Tetragonal In2AgSb from first principles

This crystal was modelled from Pd2AgSn (P4/mmm) by replacing Sn by Sb, then replacing Pd by In.

Method
r2SCAN: meta-GGA DFT (our DFT code), gave the structure
HSE06: hybrid DFT (our DFT code), relaxed for itself
PBEsol: plane-wave DFT (our DFT code), relaxed for itself
PET-OMat-S: machine-learned potential, relaxed for itself

Computing times, on virtual CPUs of a shared AMD EPYC server
Method | k-points | One run
r2SCAN (our DFT code) | 9×9×12 | 53 s on 1 CPU
PBEsol (our DFT code) | 9×9×12 | 32 s on 1 CPU
r2SCAN (our DFT code, second run) | 9×9×12 | 39 s on 1 CPU
MS0 (VASP) | 9×9×12 | not given
HSE06 (our DFT code) | 7×7×10 | 46 s on 6 CPUs
PET-OMat-S | n/a | under 1 s on 1 CPU
One run is the wall time to compute the 4-atom cell from scratch, at fixed geometry with those k-points, plus any analysis of its bands, orbitals and charges, which differs between methods.

A machine-learned potential finds that this structure, once disturbed, distorts and gains at least 49 meV per atom. r2SCAN: This metal's shear constants change too much with the k-mesh or smearing to give. The Fermi velocity is from interpolated bands, which at times puts it 10 to 20% too low. HSE06 tends to make a metal's bands too wide and its moments too large, so a GGA is often nearer to measurement. The density of states is a broadened average over interpolated bands, and can be 20% or more from the value at the Fermi level itself.

Structure
{"space_group": "P4/mmm (No. 123)", "abc_angstrom": [4.809, 4.809, 4.23], "angles": [90, 90, 90], "sites": [["In", "2e", 0, 0.5, 0.5], ["Ag", "1a", 0, 0, 0], ["Sb", "1c", 0.5, 0.5, 0]]}

Stability
At 0 K, PBEsol finds it unstable, with imaginary vibration at the zone centre (down to 40i cm⁻¹). In r2SCAN it is unstable against its elements.

Properties
Property | r2SCAN | HSE06 | PBEsol | PET-OMat-S
Formation energy (eV/atom) | 0.127 | 0.087 | 0.101 | 0.062
Volume per atom (Å³) | 24.46 | 24.70 | 23.51 | 24.97
Bulk modulus (GPa) | n/a | 51 | n/a | 51
Density of states at E_F (states/eV per atom) | 0.42 | 0.34 | 0.44 | n/a
Highest phonon at Γ (cm⁻¹) | n/a | 105 | 117 | 99
Mean Fermi velocity (10⁵ m/s) | 9.9 | 10.2 | 9.8 | n/a

It has no band gap in r2SCAN, and the states at the Fermi level are mainly Sb p, In p and In s. It has none in HSE06 either.